Relaxed structures: BeAg2SiSe4

The amount of Mn in BeAg2SiSe4 was varied, by putting it in place of one Ag atom (site 1 of 2) in cells of 64, 40 and 16 atoms. In each cell the atoms and the lattice relaxed.

BeAg2SiSe4 (I-4), relaxed in PBEsol+U (VASP):
{"group": "I-4", "cell": {"a": 5.802, "c": 10.347}, "sites": [["Ag", "2a", 0, 0, 0], ["Ag", "2d", 0, 0.5, 0.75], ["Be", "2b", 0, 0, 0.5], ["Se", "8g", 0.2009, 0.2463, 0.3788], ["Si", "2c", 0, 0.5, 0.25]]}

BeAg2SiSe4 (I-4), relaxed in r2SCANh (our DFT code):
{"group": "I-4", "cell": {"a": 5.908, "c": 10.212}, "sites": [["Ag", "2a", 0, 0, 0], ["Ag", "2d", 0, 0.5, 0.75], ["Be", "2b", 0, 0, 0.5], ["Se", "8g", 0.1936, 0.2488, 0.378], ["Si", "2c", 0, 0.5, 0.25]]}

Mn substituting for Ag (site 1 of 2) in BeAg2SiSe4 (I-4), 6.25% Mn, spin-polarized, relaxed in r2SCAN (our DFT code):
{"group": "I-4", "cell": {"a": 11.788, "c": 20.582}, "sites": [["Ag", "2b", 0, 0, 0.5], ["Ag", "4f", 0, 0.5, 0.5002], ["Ag", "8g", 0.0014, 0.2487, 0.6253], ["Ag", "8g", 0.0027, 0.2487, 0.1241], ["Ag", "8g", 0.249, 0.2496, 0.2501], ["Be", "2c", 0, 0.5, 0.25], ["Be", "2d", 0, 0.5, 0.75], ["Be", "4e", 0, 0, 0.2505], ["Be", "8g", 0.2478, 0.2497, 0.9984], ["Mn", "2a", 0, 0, 0], ["Se", "8g", 0.0968, 0.1243, 0.3116], ["Se", "8g", 0.0978, 0.6246, 0.8108], ["Se", "8g", 0.098, 0.6236, 0.3112], ["Se", "8g", 0.0985, 0.1233, 0.8106], ["Se", "8g", 0.1204, 0.8519, 0.9427], ["Se", "8g", 0.1264, 0.3482, 0.4389], ["Se", "8g", 0.1264, 0.3486, 0.9381], ["Se", "8g", 0.1274, 0.8456, 0.4396], ["Si", "8g", 0.0005, 0.7494, 0.3754], ["Si", "8g", 0.0012, 0.2496, 0.8745]]}

Mn substituting for Ag (site 1 of 2) in BeAg2SiSe4 (I-4), 6.25% Mn, spin-polarized, relaxed in PBEsol (our DFT code):
{"group": "I-4", "cell": {"a": 11.575, "c": 20.745}, "sites": [["Ag", "2b", 0, 0, 0.5], ["Ag", "4f", 0, 0.5, 0.5], ["Ag", "8g", 0.0012, 0.2484, 0.6254], ["Ag", "8g", 0.0027, 0.2467, 0.1235], ["Ag", "8g", 0.2489, 0.2499, 0.2499], ["Be", "2c", 0, 0.5, 0.25], ["Be", "2d", 0, 0.5, 0.75], ["Be", "4e", 0, 0, 0.2504], ["Be", "8g", 0.248, 0.2496, 0.9985], ["Mn", "2a", 0, 0, 0], ["Se", "8g", 0.0995, 0.1236, 0.3111], ["Se", "8g", 0.1007, 0.6236, 0.8105], ["Se", "8g", 0.1013, 0.1225, 0.8102], ["Se", "8g", 0.1016, 0.6218, 0.3113], ["Se", "8g", 0.1204, 0.8543, 0.9436], ["Se", "8g", 0.1275, 0.3513, 0.4391], ["Se", "8g", 0.1275, 0.3517, 0.9385], ["Se", "8g", 0.1284, 0.8486, 0.44], ["Si", "8g", 0.0008, 0.7491, 0.3754], ["Si", "8g", 0.0012, 0.2497, 0.8746]]}

Mn substituting for Ag (site 1 of 2) in BeAg2SiSe4 (I-4), 6.25% Mn, spin-polarized, relaxed in r2SCAN+rVV10 (our DFT code):
{"group": "I-4", "cell": {"a": 11.744, "c": 20.428}, "sites": [["Ag", "2b", 0, 0, 0.5], ["Ag", "4f", 0, 0.5, 0.5], ["Ag", "8g", 0.0013, 0.2486, 0.6253], ["Ag", "8g", 0.003, 0.2484, 0.1241], ["Ag", "8g", 0.2491, 0.2497, 0.2502], ["Be", "2c", 0, 0.5, 0.25], ["Be", "2d", 0, 0.5, 0.75], ["Be", "4e", 0, 0, 0.2504], ["Be", "8g", 0.2479, 0.2497, 0.9984], ["Mn", "2a", 0, 0, 0], ["Se", "8g", 0.0972, 0.1241, 0.3114], ["Se", "8g", 0.0984, 0.6243, 0.8107], ["Se", "8g", 0.0986, 0.6233, 0.3111], ["Se", "8g", 0.0989, 0.1231, 0.8106], ["Se", "8g", 0.1205, 0.852, 0.9429], ["Se", "8g", 0.1266, 0.3492, 0.9382], ["Se", "8g", 0.1267, 0.3488, 0.4388], ["Se", "8g", 0.1276, 0.8461, 0.4398], ["Si", "8g", 0.0006, 0.7494, 0.3754], ["Si", "8g", 0.0011, 0.2498, 0.8745]]}

Mn substituting for Ag (site 1 of 2) in BeAg2SiSe4 (I-4), 10% Mn, spin-polarized, relaxed in r2SCAN (our DFT code):
{"group": "I-4", "cell": {"a": 13.138, "c": 10.333}, "sites": [["Ag", "2d", 0, 0.5, 0.75], ["Ag", "8g", 0.0986, 0.6983, 0.5015], ["Ag", "8g", 0.1006, 0.1962, 0.2467], ["Be", "2b", 0, 0, 0.5], ["Be", "8g", 0.1008, 0.7018, 0.0035], ["Mn", "2a", 0, 0, 0], ["Se", "8g", 0.0276, 0.3595, 0.1231], ["Se", "8g", 0.0362, 0.8334, 0.8867], ["Se", "8g", 0.0599, 0.8714, 0.3789], ["Se", "8g", 0.0746, 0.3412, 0.622], ["Se", "8g", 0.2293, 0.7586, 0.1239], ["Si", "2c", 0, 0.5, 0.25], ["Si", "8g", 0.1012, 0.2001, 0.7491]]}

Mn substituting for Ag (site 1 of 2) in BeAg2SiSe4 (I-4), 10% Mn, spin-polarized, relaxed in PBEsol (our DFT code):
{"group": "I-4", "cell": {"a": 12.902, "c": 10.404}, "sites": [["Ag", "2d", 0, 0.5, 0.75], ["Ag", "8g", 0.0991, 0.6982, 0.5013], ["Ag", "8g", 0.0996, 0.1944, 0.2451], ["Be", "2b", 0, 0, 0.5], ["Be", "8g", 0.1013, 0.7017, 0.0038], ["Mn", "2a", 0, 0, 0], ["Se", "8g", 0.0294, 0.3574, 0.1225], ["Se", "8g", 0.037, 0.8352, 0.8889], ["Se", "8g", 0.0583, 0.8696, 0.3797], ["Se", "8g", 0.0725, 0.3432, 0.6209], ["Se", "8g", 0.2318, 0.7559, 0.1244], ["Si", "2c", 0, 0.5, 0.25], ["Si", "8g", 0.1012, 0.2004, 0.7494]]}

Mn substituting for Ag (site 1 of 2) in BeAg2SiSe4 (I-4), 10% Mn, spin-polarized, relaxed in r2SCAN+rVV10 (our DFT code):
{"group": "I-4", "cell": {"a": 13.088, "c": 10.258}, "sites": [["Ag", "2d", 0, 0.5, 0.75], ["Ag", "8g", 0.0987, 0.6982, 0.5015], ["Ag", "8g", 0.1007, 0.1958, 0.2466], ["Be", "2b", 0, 0, 0.5], ["Be", "8g", 0.1007, 0.7018, 0.0035], ["Mn", "2a", 0, 0, 0], ["Se", "8g", 0.0279, 0.359, 0.1231], ["Se", "8g", 0.0363, 0.8334, 0.887], ["Se", "8g", 0.0596, 0.8711, 0.3792], ["Se", "8g", 0.0743, 0.3417, 0.6216], ["Se", "8g", 0.2297, 0.7582, 0.1237], ["Si", "2c", 0, 0.5, 0.25], ["Si", "8g", 0.1012, 0.2002, 0.7491]]}

Mn substituting for Ag (site 1 of 2) in BeAg2SiSe4 (I-4), 10% Mn, spin-polarized, relaxed in HSE06 (our DFT code):
{"group": "I-4", "cell": {"a": 13.148, "c": 10.36}, "sites": [["Ag", "2d", 0, 0.5, 0.75], ["Ag", "8g", 0.0988, 0.6986, 0.5009], ["Ag", "8g", 0.1007, 0.1965, 0.2466], ["Be", "2b", 0, 0, 0.5], ["Be", "8g", 0.1009, 0.7015, 0.0038], ["Mn", "2a", 0, 0, 0], ["Se", "8g", 0.027, 0.36, 0.1232], ["Se", "8g", 0.0362, 0.832, 0.8867], ["Se", "8g", 0.0602, 0.8723, 0.3784], ["Se", "8g", 0.0749, 0.3408, 0.6217], ["Se", "8g", 0.2288, 0.7592, 0.1239], ["Si", "2c", 0, 0.5, 0.25], ["Si", "8g", 0.1009, 0.2002, 0.7493]]}

Mn substituting for Ag (site 1 of 2) in BeAg2SiSe4 (I-4), 25% Mn, spin-polarized, relaxed in r2SCAN (our DFT code):
16
Lattice="-2.9162 2.9126 -5.2478 2.9162 -2.9126 -5.2478 -5.8325 -5.8252 0" pbc="T T T"
Mn 0 0 -10.463
Be -2.916 -2.913 -10.41
Se -4.666 -4.399 -6.578
Se -1.167 -1.427 -6.578
Ag -2.916 -2.913 -5.274
Be 0 0 -5.336
Se -4.357 -7.002 -4.063
Se -1.476 1.177 -4.063
Se -1.428 -4.635 -3.939
Se -4.405 -1.19 -3.939
Si -2.919 -5.815 -2.633
Ag -5.814 -3.009 -2.617
Ag -0.019 -2.816 -2.617
Si -2.913 -0.01 -2.633
Se -4.119 -4.403 -1.162
Se -1.714 -1.422 -1.162

Mn substituting for Ag (site 1 of 2) in BeAg2SiSe4 (I-4), 25% Mn, spin-polarized, relaxed in PBEsol (our DFT code):
16
Lattice="-2.8699 2.8581 -5.2498 2.8699 -2.8581 -5.2498 -5.7409 -5.7173 0" pbc="T T T"
Mn 0 0 -10.494
Be -2.87 -2.859 -10.424
Se -4.564 -4.322 -6.564
Se -1.177 -1.396 -6.564
Ag -2.87 -2.859 -5.265
Be 0 0 -5.324
Se -4.275 -6.899 -4.087
Se -1.466 1.181 -4.087
Se -1.384 -4.509 -3.939
Se -4.357 -1.208 -3.939
Si -2.872 -5.701 -2.635
Ag -5.752 -2.979 -2.613
Ag 0.011 -2.739 -2.613
Si -2.869 -0.016 -2.635
Se -4.083 -4.318 -1.158
Se -1.658 -1.4 -1.158

Mn substituting for Ag (site 1 of 2) in BeAg2SiSe4 (I-4), 25% Mn, spin-polarized, relaxed in PBEsol+U (VASP):
16
Lattice="-2.8882 2.8868 -5.2678 2.8882 -2.8868 -5.2678 -5.8098 -5.8069 0" pbc="T T T"
Mn 0 0 -10.489
Be -2.905 -2.903 -10.436
Se -4.613 -4.395 -6.595
Se -1.196 -1.412 -6.595
Be 0 0 -5.374
Ag -2.905 -2.903 -5.307
Se -4.402 -6.973 -4.052
Se -1.408 1.166 -4.052
Se -1.411 -4.561 -3.965
Se -4.399 -1.246 -3.965
Si -2.904 -5.772 -2.648
Ag -5.795 -2.991 -2.634
Ag -0.015 -2.816 -2.634
Si -2.906 -0.035 -2.648
Se -4.11 -4.33 -1.178
Se -1.7 -1.477 -1.178

Mn substituting for Ag (site 1 of 2) in BeAg2SiSe4 (I-4), 25% Mn, spin-polarized, relaxed in r2SCAN+rVV10 (our DFT code):
16
Lattice="-2.9047 2.8993 -5.2101 2.9047 -2.8993 -5.2101 -5.8117 -5.8008 0" pbc="T T T"
Mn 0 0 -10.385
Be -2.906 -2.9 -10.337
Se -4.645 -4.381 -6.532
Se -1.166 -1.419 -6.532
Be 0 0 -5.296
Ag -2.906 -2.9 -5.24
Se -4.34 -6.97 -4.037
Se -1.472 1.169 -4.037
Se -1.419 -4.605 -3.91
Se -4.393 -1.196 -3.91
Si -2.909 -5.784 -2.614
Ag -5.797 -3.006 -2.599
Ag -0.015 -2.795 -2.599
Si -2.903 -0.017 -2.614
Se -4.107 -4.384 -1.149
Se -1.705 -1.417 -1.149
